Relaxed structures: InNbO3

One point defect at a time was put into a sheet of InNbO3: Nb vacancy; In-on-Nb antisite; In vacancy. The perfect cell has 30 atoms. Its lattice was held, and the atoms relaxed.

A sheet of InNbO3, relaxed in r2SCAN:
30
Lattice="0 9.1675 0 -7.9393 -4.5838 0 0 0 18.0265" pbc="T T F"
In -5.293 0 6.488
In 0 0 6.488
In -2.646 4.584 6.488
O -6.294 -1.705 7.919
O -3.316 -0.015 7.919
O -6.269 1.719 7.919
O -0.976 1.719 7.919
O -3.648 2.879 7.919
O -5.962 4.569 7.919
O -0.67 4.569 7.919
O -3.622 6.303 7.919
O -1.001 7.463 7.919
Nb -5.293 -3.056 8.817
Nb -2.646 1.528 8.817
Nb 0 6.112 8.817
Nb -2.646 -1.528 9.209
Nb -5.293 3.056 9.209
Nb 0 3.056 9.209
O -6.938 -2.879 10.108
O -4.317 -1.719 10.108
O -7.27 0.015 10.108
O -1.977 0.015 10.108
O -4.292 1.705 10.108
O -6.964 2.864 10.108
O -1.671 2.864 10.108
O -4.623 4.599 10.108
O -1.645 6.288 10.108
In -5.293 0 11.538
In 0 0 11.538
In -2.646 4.584 11.538

A sheet of InNbO3, relaxed in PBEsol:
30
Lattice="0 9.1518 0 -7.9257 -4.5759 0 0 0 18.0265" pbc="T T F"
In -5.284 0 6.517
In 0 0 6.517
In -2.642 4.576 6.517
O -6.291 -1.71 7.915
O -3.299 -0.017 7.915
O -6.261 1.728 7.915
O -0.978 1.728 7.915
O -3.649 2.866 7.915
O -5.941 4.559 7.915
O -0.657 4.559 7.915
O -3.619 6.303 7.915
O -1.007 7.441 7.915
Nb -5.284 -3.051 8.835
Nb -2.642 1.525 8.835
Nb 0 6.101 8.835
Nb -2.642 -1.525 9.191
Nb -5.284 3.051 9.191
Nb 0 3.051 9.191
O -6.918 -2.866 10.111
O -4.306 -1.728 10.111
O -7.269 0.017 10.111
O -1.985 0.017 10.111
O -4.276 1.71 10.111
O -6.948 2.848 10.111
O -1.664 2.848 10.111
O -4.627 4.593 10.111
O -1.635 6.286 10.111
In -5.284 0 11.509
In 0 0 11.509
In -2.642 4.576 11.509

A sheet of InNbO3, relaxed in r2SCAN+rVV10:
30
Lattice="0 9.1318 0 -7.9083 -4.5659 0 0 0 18.0265" pbc="T T F"
In -5.272 0 6.491
In 0 0 6.491
In -2.636 4.566 6.491
O -6.269 -1.691 7.919
O -3.31 -0.017 7.919
O -6.238 1.708 7.919
O -0.966 1.708 7.919
O -3.633 2.875 7.919
O -5.946 4.548 7.919
O -0.673 4.548 7.919
O -3.602 6.274 7.919
O -0.996 7.441 7.919
Nb -5.272 -3.044 8.822
Nb -2.636 1.522 8.822
Nb 0 6.088 8.822
Nb -2.636 -1.522 9.205
Nb -5.272 3.044 9.205
Nb 0 3.044 9.205
O -6.912 -2.875 10.108
O -4.306 -1.708 10.108
O -7.235 0.017 10.108
O -1.963 0.017 10.108
O -4.276 1.691 10.108
O -6.942 2.857 10.108
O -1.67 2.857 10.108
O -4.599 4.583 10.108
O -1.64 6.257 10.108
In -5.272 0 11.535
In 0 0 11.535
In -2.636 4.566 11.535

A neutral Nb vacancy in a sheet of InNbO3, 30-atom cell, spin-polarized, relaxed in r2SCAN:
29
Lattice="0 9.1675 0 -7.9393 -4.5838 0 0 0 18.0265" pbc="T T F"
In -0.14 0.031 6.774
O -3.346 6.397 7.618
O -6.411 -1.609 7.652
O -3.139 -0.005 7.722
O -3.734 2.757 7.692
O -6.186 4.42 7.665
O -6.318 1.645 7.787
O -0.962 1.672 7.845
O -0.729 4.67 7.863
In -2.749 4.504 8.021
O -0.853 7.592 7.978
In -5.19 -0.058 8.095
Nb -7.923 1.543 8.914
Nb -5.381 3.314 8.857
Nb -7.7 -1.734 8.981
Nb -2.777 7.528 8.959
Nb -2.614 1.482 9.061
O -4.39 -1.281 9.802
O -4.419 1.484 9.77
O -1.788 3.055 9.81
O -4.196 4.452 9.754
O -7.128 -0.031 9.927
O -6.867 2.867 10.029
O -1.722 6.244 9.996
O -1.94 0.059 10.061
O -7.197 -2.971 10.166
In -5.312 0.032 11.533
In -2.715 4.541 11.533
In -7.934 4.552 11.559

A neutral Nb vacancy in a sheet of InNbO3, 30-atom cell, spin-polarized, relaxed in PBEsol:
29
Lattice="0 9.1518 0 -7.9257 -4.5759 0 0 0 18.0265" pbc="T T F"
In -0.124 0.041 6.795
O -3.34 6.403 7.612
O -6.421 -1.598 7.655
O -3.112 -0.005 7.702
O -3.724 2.736 7.681
O -6.151 4.386 7.66
O -6.306 1.624 7.795
O -0.967 1.692 7.839
O -0.746 4.654 7.883
In -2.773 4.506 8.006
O -0.85 7.573 7.981
In -5.163 -0.077 8.077
Nb -7.909 1.535 8.921
Nb -5.364 3.28 8.869
Nb -7.703 -1.708 8.997
Nb -2.606 1.487 9.039
Nb -2.756 7.526 8.965
O -4.382 -1.275 9.8
O -4.412 1.485 9.764
O -1.785 3.035 9.829
O -4.188 4.434 9.758
O -7.158 -0.028 9.963
O -1.943 0.057 10.048
O -6.851 2.85 10.037
O -1.711 6.26 10.016
O -7.191 -2.955 10.171
In -5.301 0.044 11.515
In -2.682 4.537 11.517
In -0.009 9.114 11.533

A neutral In-on-Nb antisite in a sheet of InNbO3, 30-atom cell, spin-polarized, relaxed in r2SCAN:
30
Lattice="0 9.1675 0 -7.9393 -4.5838 0 0 0 18.0265" pbc="T T F"
In -5.306 -0.044 6.775
In -7.895 4.595 6.775
In -2.678 4.617 6.775
O -3.337 -0.007 7.842
O -0.971 1.697 7.842
O -3.631 2.894 7.842
O -6.375 -1.562 7.859
O -6.261 1.603 7.903
O -6.045 4.428 7.859
O -0.774 4.621 7.903
O -3.458 6.302 7.859
O -0.904 7.528 7.903
Nb -2.646 1.528 8.849
In -5.293 -3.056 8.934
Nb 0 6.112 8.869
Nb -7.917 -1.546 9.132
Nb -2.673 -1.539 9.132
Nb -5.289 3.085 9.132
O -1.918 0.047 10.002
O -4.293 1.638 10.002
O -1.728 2.899 10.002
O -7.1 -2.91 10.122
O -4.263 -1.564 10.122
O -7.325 0.007 10.092
O -6.929 2.82 10.092
O -4.516 4.474 10.122
O -1.624 6.34 10.092
In -0.048 -0.027 11.52
In -5.292 0.055 11.52
In -2.599 4.555 11.52

A neutral In-on-Nb antisite in a sheet of InNbO3, 30-atom cell, spin-polarized, relaxed in PBEsol:
30
Lattice="0 9.1518 0 -7.9257 -4.5759 0 0 0 18.0265" pbc="T T F"
In -7.904 -4.557 6.789
In -5.278 -0.028 6.789
In -2.669 4.585 6.789
O -3.301 -0.006 7.843
O -0.986 1.72 7.843
O -3.639 2.862 7.843
O -6.365 -1.561 7.852
O -6.255 1.614 7.906
O -6.033 4.42 7.852
O -0.759 4.61 7.906
O -3.453 6.293 7.852
O -0.912 7.504 7.906
In -5.284 -3.051 8.945
Nb -2.642 1.525 8.901
Nb 0 6.101 8.91
Nb -7.911 -1.54 9.099
Nb -2.662 -1.531 9.099
Nb -5.278 3.071 9.099
O -1.914 0.045 10.02
O -4.288 1.635 10.02
O -1.724 2.896 10.02
O -7.093 -2.895 10.119
O -4.245 -1.562 10.119
O -7.322 0.007 10.102
O -6.913 2.807 10.102
O -4.514 4.457 10.119
O -1.616 6.338 10.102
In -5.301 0.036 11.484
In -2.602 4.573 11.484
In -0.023 9.119 11.484

A neutral In vacancy in a sheet of InNbO3, 30-atom cell, spin-polarized, relaxed in r2SCAN:
29
Lattice="0 9.1675 0 -7.9393 -4.5838 0 0 0 18.0265" pbc="T T F"
In -2.646 4.584 6.469
In -5.293 0 6.919
O -6.234 -1.615 7.934
O -3.424 -0.008 7.934
O -6.221 1.623 7.934
O -1.025 1.859 7.893
O -3.66 2.85 7.894
O -5.817 4.542 7.893
O -0.638 4.573 7.894
O -3.641 6.328 7.894
O -1.097 7.35 7.893
Nb -2.594 1.547 8.813
Nb -5.303 6.057 8.813
Nb -0.042 6.148 8.813
Nb -5.254 3.065 9.186
Nb -0.027 3.085 9.186
Nb -2.658 7.601 9.186
O -6.961 -2.905 10.022
O -1.943 0.008 10.022
O -6.975 2.897 10.022
O -4.302 -1.759 10.124
O -7.312 0.021 10.124
O -4.265 1.738 10.124
O -1.681 2.872 10.129
O -4.612 4.604 10.129
O -1.646 6.276 10.129
In -5.293 0 11.514
In 0 0 11.471
In -2.646 4.584 11.582

A neutral In vacancy in a sheet of InNbO3, 30-atom cell, spin-polarized, relaxed in PBEsol:
29
Lattice="0 9.1518 0 -7.9257 -4.5759 0 0 0 18.0265" pbc="T T F"
In -2.642 4.576 6.492
In -5.284 0 6.935
O -6.229 -1.62 7.942
O -3.409 -0.009 7.942
O -6.214 1.628 7.942
O -1.033 1.866 7.893
O -3.666 2.831 7.882
O -5.793 4.537 7.893
O -0.619 4.562 7.882
O -3.641 6.335 7.882
O -1.1 7.324 7.893
Nb -2.599 1.55 8.841
Nb -5.283 6.051 8.841
Nb -0.043 6.126 8.841
Nb -5.249 3.068 9.161
Nb -0.032 3.072 9.161
Nb -2.644 7.588 9.161
O -6.945 -2.895 10.026
O -1.946 0.009 10.026
O -6.96 2.886 10.026
O -4.283 -1.778 10.13
O -7.324 0.022 10.13
O -4.245 1.756 10.13
O -1.676 2.858 10.138
O -4.612 4.599 10.138
O -1.637 6.271 10.138
In 0 0 11.438
In -5.284 0 11.468
In -2.642 4.576 11.561

A neutral In vacancy in a sheet of InNbO3, 30-atom cell, spin-polarized, relaxed in r2SCAN+rVV10:
29
Lattice="0 9.1318 0 -7.9083 -4.5659 0 0 0 18.0265" pbc="T T F"
In -2.636 4.566 6.479
In -5.272 0 6.915
O -6.213 -1.606 7.931
O -3.41 -0.012 7.931
O -6.193 1.618 7.931
O -1.011 1.844 7.894
O -3.643 2.844 7.893
O -5.806 4.519 7.894
O -0.641 4.555 7.893
O -3.624 6.299 7.893
O -1.092 7.334 7.894
Nb -2.579 1.538 8.815
Nb -5.286 6.03 8.815
Nb -0.043 6.129 8.815
Nb -5.232 3.049 9.185
Nb -0.025 3.076 9.185
Nb -2.652 7.572 9.185
O -6.934 -2.899 10.027
O -1.931 0.01 10.027
O -6.952 2.889 10.027
O -4.295 -1.747 10.123
O -7.274 0.027 10.123
O -4.248 1.72 10.123
O -1.68 2.867 10.127
O -4.586 4.587 10.127
O -1.643 6.244 10.127
In -5.272 0 11.512
In 0 0 11.473
In -2.636 4.566 11.578
